Relaxed structures: CdZn3S2Te2

In CdZn3S2Te2, one S atom in 8 was replaced by Cl or As. All runs used one cell of 32 atoms, in which the atoms and the lattice relaxed.

CdZn3S2Te2 (P-4m2), relaxed in r2SCAN (our DFT code):
{"group": "P-4m2", "cell": {"a": 4.149, "c": 11.698}, "sites": [["Cd", "1d", 0, 0, 0.5], ["S", "2g", 0, 0.5, 0.1021], ["Te", "2g", 0, 0.5, 0.6584], ["Zn", "1a", 0, 0, 0], ["Zn", "2f", 0.5, 0.5, 0.2064]]}

CdZn3S2Te2 (P-4m2), relaxed in PBEsol (our DFT code):
{"group": "P-4m2", "cell": {"a": 4.116, "c": 11.612}, "sites": [["Cd", "1d", 0, 0, 0.5], ["S", "2g", 0, 0.5, 0.1025], ["Te", "2g", 0, 0.5, 0.6578], ["Zn", "1a", 0, 0, 0], ["Zn", "2f", 0.5, 0.5, 0.2067]]}

CdZn3S2Te2 (P-4m2), relaxed in r2SCAN+SOC (our DFT code):
{"group": "P-4m2", "cell": {"a": 4.148, "c": 11.702}, "sites": [["Cd", "1d", 0, 0, 0.5], ["S", "2g", 0, 0.5, 0.1021], ["Te", "2g", 0, 0.5, 0.6584], ["Zn", "1a", 0, 0, 0], ["Zn", "2f", 0.5, 0.5, 0.2063]]}

CdZn3S2Te2 (P-4m2), relaxed in vdW-DF-cx (SIESTA):
{"group": "P-4m2", "cell": {"a": 4.146, "c": 11.538}, "sites": [["Cd", "1d", 0, 0, 0.5], ["S", "2g", 0, 0.5, 0.1011], ["Te", "2g", 0, 0.5, 0.659], ["Zn", "1a", 0, 0, 0], ["Zn", "2f", 0.5, 0.5, 0.204]]}

Cl substituting for S in CdZn3S2Te2 (P-4m2), 1 in 8, relaxed in r2SCAN (our DFT code):
32
Lattice="0 8.3752 0 -8.3868 0 0 4.1934 4.1876 11.7235" pbc="T T T"
S -4.193 2.094 1.124
Cl 0 2.094 1.173
S -4.193 6.281 1.204
S 0 6.281 1.255
Zn -6.258 6.281 2.427
Zn -2.129 6.281 2.427
Zn -6.079 2.094 2.507
Zn -2.308 2.094 2.507
Te -6.297 4.195 4.01
Te -2.09 4.195 4.01
Te -6.297 8.367 4.01
Te -2.09 8.367 4.01
Cd -4.193 4.221 5.867
Cd 0 4.189 5.883
Cd -4.193 8.341 5.867
Cd 0 8.374 5.883
Te 0 6.281 7.747
Te -4.193 10.469 7.696
Te 0 10.469 7.725
Te -4.193 6.281 7.758
Zn -2.103 6.281 9.319
Zn 2.103 6.281 9.319
Zn -2.104 10.469 9.279
Zn 2.104 10.469 9.279
S -2.104 4.178 10.528
S 2.104 4.178 10.528
S -2.104 8.385 10.528
S 2.104 8.385 10.528
Zn -4.193 8.565 11.607
Zn -4.193 12.373 11.607
Zn 0 8.418 11.706
Zn 0 12.52 11.706

Cl substituting for S in CdZn3S2Te2 (P-4m2), 1 in 8, relaxed in PBEsol (our DFT code):
32
Lattice="0 8.304 0 -8.3239 0 0 4.162 4.152 11.6182" pbc="T T T"
S -4.162 2.076 1.114
Cl 0 2.076 1.18
S -4.162 6.228 1.195
S 0 6.228 1.252
Zn -6.212 6.228 2.404
Zn -2.112 6.228 2.404
Zn -6.038 2.076 2.486
Zn -2.286 2.076 2.486
Te -6.249 4.162 3.984
Te -2.075 4.162 3.984
Te -6.249 8.294 3.984
Te -2.075 8.294 3.984
Cd 0 4.147 5.829
Cd -4.162 4.179 5.814
Cd -4.162 8.277 5.814
Cd 0 8.309 5.829
Te -4.162 10.38 7.625
Te -4.162 6.228 7.674
Te 0 6.228 7.664
Te 0 10.38 7.655
Zn -2.086 6.228 9.225
Zn 2.086 6.228 9.225
Zn -2.089 10.38 9.198
Zn 2.089 10.38 9.198
S -2.087 4.146 10.427
S 2.087 4.146 10.427
S -2.087 8.31 10.427
S 2.087 8.31 10.427
Zn -4.162 8.481 11.51
Zn -4.162 12.279 11.51
Zn 0 8.345 11.597
Zn 0 12.415 11.597

Cl substituting for S in CdZn3S2Te2 (P-4m2), 1 in 8, relaxed in r2SCAN+SOC (our DFT code):
32
Lattice="0 8.3716 0 -8.3851 0 0 4.1925 4.1858 11.7289" pbc="T T T"
S -4.193 2.093 1.123
Cl 0 2.093 1.168
S -4.193 6.279 1.206
S 0 6.279 1.255
Zn -6.258 6.279 2.428
Zn -2.127 6.279 2.428
Zn -6.072 2.093 2.51
Zn -2.313 2.093 2.51
Te -6.295 4.194 4.013
Te -2.09 4.194 4.013
Te -6.295 8.364 4.013
Te -2.09 8.364 4.013
Cd -4.193 4.221 5.872
Cd 0 4.188 5.885
Cd -4.193 8.337 5.872
Cd 0 8.37 5.885
Te -4.193 10.464 7.698
Te 0 10.464 7.728
Te -4.193 6.279 7.763
Te 0 6.279 7.751
Zn -2.102 6.279 9.324
Zn 2.101 6.279 9.324
Zn -2.103 10.464 9.283
Zn 2.103 10.464 9.283
S -2.103 4.175 10.532
S 2.103 4.175 10.532
S -2.103 8.382 10.532
S 2.103 8.382 10.532
Zn -4.193 8.558 11.613
Zn -4.193 12.371 11.613
Zn 0 8.416 11.711
Zn 0 12.513 11.711

Cl substituting for S in CdZn3S2Te2 (P-4m2), 1 in 8, relaxed in vdW-DF-cx (SIESTA):
32
Lattice="0 8.3784 0 -8.3997 0 0 4.1998 4.1892 11.4951" pbc="T T T"
S -4.2 2.095 1.039
Cl 0 2.095 1.132
S -4.2 6.284 1.164
S 0 6.284 1.268
Zn -6.12 2.095 2.37
Zn -2.28 2.095 2.37
Zn -6.255 6.284 2.369
Zn -2.145 6.284 2.369
Te -6.311 4.18 3.915
Te -2.088 4.18 3.915
Te -6.311 8.387 3.915
Te -2.088 8.387 3.915
Cd -4.2 4.22 5.742
Cd -4.2 8.347 5.742
Cd 0 4.183 5.774
Cd 0 8.384 5.774
Te -4.2 10.473 7.55
Te -4.2 6.284 7.607
Te 0 6.284 7.612
Te 0 10.473 7.61
Zn -2.121 10.473 9.139
Zn 2.121 10.473 9.139
Zn -2.107 6.284 9.169
Zn 2.107 6.284 9.169
S -2.117 4.184 10.345
S 2.117 4.184 10.345
S -2.117 8.384 10.345
S 2.117 8.384 10.345
Zn -4.2 8.569 11.417
Zn -4.2 12.377 11.417
Zn 0 8.426 11.464
Zn 0 12.52 11.464

As substituting for S in CdZn3S2Te2 (P-4m2), 1 in 8, relaxed in r2SCAN (our DFT code):
32
Lattice="0 8.2583 0 -8.2284 0 0 4.1142 4.1291 11.9224" pbc="T T T"
S -4.114 2.065 1.241
As 0 2.065 1.236
S -4.114 6.194 1.232
S 0 6.194 1.204
Zn -6.185 6.194 2.443
Zn -2.043 6.194 2.443
Zn -6.165 2.065 2.465
Zn -2.064 2.065 2.465
Te -6.127 4.144 4.1
Te -2.101 4.144 4.1
Te -6.127 8.243 4.1
Te -2.101 8.243 4.1
Cd 0 4.16 5.922
Cd 0 8.227 5.922
Cd -4.114 4.171 6.034
Cd -4.114 8.216 6.034
Te 0 6.194 7.832
Te -4.114 10.323 7.845
Te 0 10.323 7.752
Te -4.114 6.194 7.928
Zn -2.015 10.323 9.435
Zn 2.015 10.323 9.435
Zn -2.03 6.194 9.504
Zn 2.03 6.194 9.504
S -2.019 4.097 10.663
S 2.019 4.097 10.663
S -2.019 8.29 10.663
S 2.019 8.29 10.663
Zn -4.114 4.142 11.917
Zn 0 4.129 11.92
Zn -4.114 8.246 11.917
Zn 0 8.259 11.92

As substituting for S in CdZn3S2Te2 (P-4m2), 1 in 8, relaxed in PBEsol (our DFT code):
32
Lattice="0 8.1878 0 -8.1581 0 0 4.079 4.0939 11.841" pbc="T T T"
Zn -4.079 4.095 0
Zn -4.079 8.187 0
S -4.079 2.047 1.235
As 0 2.047 1.234
S -4.079 6.141 1.227
S 0 6.141 1.199
Zn -6.134 6.141 2.429
Zn -2.024 6.141 2.429
Zn -6.103 2.047 2.457
Zn -2.055 2.047 2.457
Te -6.07 4.11 4.077
Te -2.088 4.11 4.077
Te -6.07 8.172 4.077
Te -2.088 8.172 4.077
Cd 0 4.126 5.876
Cd 0 8.155 5.876
Cd -4.079 4.141 5.996
Cd -4.079 8.141 5.996
Te 0 10.235 7.686
Te 0 6.141 7.772
Te -4.079 10.235 7.784
Te -4.079 6.141 7.876
Zn -2.009 6.141 9.439
Zn 2.009 6.141 9.439
Zn -1.995 10.235 9.363
Zn 1.995 10.235 9.363
S -2.005 4.062 10.589
S 2.005 4.062 10.589
S -2.005 8.22 10.589
S 2.005 8.22 10.589
Zn -4.079 4.101 11.83
Zn -4.079 8.181 11.83

As substituting for S in CdZn3S2Te2 (P-4m2), 1 in 8, relaxed in r2SCAN+SOC (our DFT code):
32
Lattice="0 8.2505 0 -8.2481 0 0 4.1241 4.1253 11.9076" pbc="T T T"
S -4.124 2.063 1.238
As 0 2.063 1.233
S -4.124 6.188 1.234
S 0 6.188 1.207
Zn -6.18 2.063 2.45
Zn -2.068 2.063 2.45
Zn -6.201 6.188 2.441
Zn -2.048 6.188 2.441
Te -6.145 4.138 4.098
Te -2.104 4.138 4.098
Te -6.145 8.238 4.098
Te -2.104 8.238 4.098
Cd 0 4.155 5.913
Cd 0 8.221 5.913
Cd -4.124 4.167 6.019
Cd -4.124 8.209 6.019
Te 0 10.313 7.747
Te 0 6.188 7.825
Te -4.124 10.313 7.836
Te -4.124 6.188 7.917
Zn -2.022 10.313 9.424
Zn 2.022 10.313 9.424
Zn -2.036 6.188 9.494
Zn 2.036 6.188 9.494
S -2.025 4.094 10.652
S 2.025 4.094 10.652
S -2.025 8.282 10.652
S 2.025 8.282 10.652
Zn -4.124 4.134 11.904
Zn 0 4.124 11.905
Zn -4.124 8.241 11.904
Zn 0 8.252 11.905

As substituting for S in CdZn3S2Te2 (P-4m2), 1 in 8, relaxed in vdW-DF-cx (SIESTA):
32
Lattice="0 8.2346 0 -8.2008 0 0 4.1004 4.1173 11.8128" pbc="T T T"
Zn -4.1 4.118 0.01
Zn -4.1 8.234 0.01
S -4.1 2.059 1.219
As 0 2.059 1.206
S -4.1 6.176 1.218
S 0 6.176 1.166
Zn -6.134 2.059 2.436
Zn -2.066 2.059 2.436
Zn -6.172 6.176 2.391
Zn -2.029 6.176 2.391
Te -6.094 4.138 4.058
Te -2.107 4.138 4.058
Te -6.094 8.214 4.058
Te -2.107 8.214 4.058
Cd 0 4.159 5.851
Cd 0 8.193 5.851
Cd -4.1 4.175 6.002
Cd -4.1 8.177 6.002
Te 0 10.293 7.656
Te 0 6.176 7.765
Te -4.1 10.293 7.782
Te -4.1 6.176 7.895
Zn -1.991 10.293 9.355
Zn 1.991 10.293 9.355
Zn -2.008 6.176 9.461
Zn 2.008 6.176 9.461
S -2.007 4.077 10.574
S 2.007 4.077 10.574
S -2.007 8.275 10.574
S 2.007 8.275 10.574
Zn -4.1 4.118 11.779
Zn -4.1 8.234 11.779
